Relaxed structures: GeTe

In GeTe, a fraction x of the Ge atoms was replaced by Sn. Every composition used one cell of 8 atoms with 4 of these sites, and the atoms and the lattice relaxed.

GeTe (R3m), relaxed in mBEEF (VASP):
{"group": "R3m", "cell": {"a": 4.199, "c": 10.514}, "sites": [["Ge", "3a", 0, 0, 0.9937], ["Te", "3a", 0, 0, 0.4697]]}

GeTe (R3m), relaxed in B1WC (VASP):
{"group": "R3m", "cell": {"a": 4.144, "c": 10.534}, "sites": [["Ge", "3a", 0, 0, 0.9948], ["Te", "3a", 0, 0, 0.4686]]}

SnGe3Te4 (R3m), relaxed in LDA (GPAW):
{"group": "R3m", "cell": {"a": 8.397, "c": 10.524}, "sites": [["Ge", "9b", 0.1683, 0.3366, 0.3377], ["Sn", "3a", 0, 0, 0.0146], ["Te", "3a", 0, 0, 0.5312], ["Te", "9b", 0.1693, 0.3386, 0.8625]]}

SnGeTe2 (Pm), relaxed in PBEsol (our DFT code):
{"group": "Pm", "cell": {"a": 4.395, "b": 4.298, "c": 6.145, "beta": 90.83}, "sites": [["Ge", "1b", 0.503, 0.5, 0.5015], ["Sn", "1a", 0.9681, 0, 0.0126], ["Te", "1a", 0.9324, 0, 0.5226], ["Te", "1b", 0.4501, 0.5, 0.0365]]}

SnGeTe2 (Pm), relaxed in LDA (GPAW):
{"group": "Pm", "cell": {"a": 4.344, "b": 4.254, "c": 6.069, "beta": 90.53}, "sites": [["Ge", "1b", 0.501, 0.5, 0.506], ["Sn", "1a", 0.9696, 0, 0.0127], ["Te", "1a", 0.9324, 0, 0.5215], ["Te", "1b", 0.4505, 0.5, 0.033]]}

SnGeTe2 (Pm), relaxed in r2SCAN (our DFT code):
{"group": "Pm", "cell": {"a": 4.539, "b": 4.337, "c": 6.285, "beta": 92.88}, "sites": [["Ge", "1b", 0.5132, 0.5, 0.492], ["Sn", "1a", 0.9777, 0, 0.0105], ["Te", "1a", 0.9194, 0, 0.5265], ["Te", "1b", 0.4433, 0.5, 0.0442]]}

SnGeTe2 (Pm), relaxed in B1WC (VASP):
{"group": "Pm", "cell": {"a": 4.406, "b": 4.285, "c": 6.151, "beta": 91.58}, "sites": [["Ge", "1b", 0.5054, 0.5, 0.4973], ["Sn", "1a", 0.968, 0, 0.0134], ["Te", "1a", 0.9313, 0, 0.5247], ["Te", "1b", 0.4489, 0.5, 0.0378]]}

SnGeTe2 (Pm), relaxed in HSE06 (VASP):
{"group": "Pm", "cell": {"a": 4.52, "b": 4.325, "c": 6.268, "beta": 92.85}, "sites": [["Ge", "1b", 0.512, 0.5, 0.4914], ["Sn", "1a", 0.9743, 0, 0.0127], ["Te", "1a", 0.9227, 0, 0.5261], ["Te", "1b", 0.4446, 0.5, 0.043]]}

Sn3GeTe4 (R3m), relaxed in LDA (GPAW):
{"group": "R3m", "cell": {"a": 8.681, "c": 10.726}, "sites": [["Ge", "3a", 0, 0, 0.4978], ["Sn", "9b", 0.0022, 0.5011, 0.5144], ["Te", "3a", 0, 0, 0.0249], ["Te", "9b", 0.0093, 0.5047, 0.0268]]}

Sn3GeTe4 (R3m), relaxed in r2SCAN (our DFT code):
{"group": "R3m", "cell": {"a": 8.863, "c": 11.268}, "sites": [["Ge", "3a", 0, 0, 0.4903], ["Sn", "9b", 0.1668, 0.3336, 0.8428], ["Te", "3a", 0, 0, 0.0295], ["Te", "9b", 0.0128, 0.5064, 0.0327]]}

Sn3GeTe4 (R3m), relaxed in HSE06 (VASP):
{"group": "R3m", "cell": {"a": 8.849, "c": 11.214}, "sites": [["Ge", "3a", 0, 0, 0.4897], ["Sn", "9b", 0.1673, 0.3347, 0.8446], ["Te", "3a", 0, 0, 0.0286], ["Te", "9b", 0.0125, 0.5063, 0.0315]]}

SnTe (R3m), relaxed in LDA (GPAW):
{"group": "R3m", "cell": {"a": 4.391, "c": 10.757}, "sites": [["Sn", "3a", 0, 0, 0.9818], ["Te", "3a", 0, 0, 0.4816]]}

SnTe (R3m), relaxed in r2SCAN (our DFT code):
{"group": "R3m", "cell": {"a": 4.489, "c": 11.294}, "sites": [["Sn", "3a", 0, 0, 0.9929], ["Te", "3a", 0, 0, 0.4705]]}

SnTe (R3m), relaxed in mBEEF (VASP):
{"group": "R3m", "cell": {"a": 4.465, "c": 10.94}, "sites": [["Sn", "3a", 0, 0, 0.9839], ["Te", "3a", 0, 0, 0.4795]]}

SnTe (R3m), relaxed in HSE06 (VASP):
{"group": "R3m", "cell": {"a": 4.488, "c": 11.157}, "sites": [["Sn", "3a", 0, 0, 0.9891], ["Te", "3a", 0, 0, 0.4743]]}
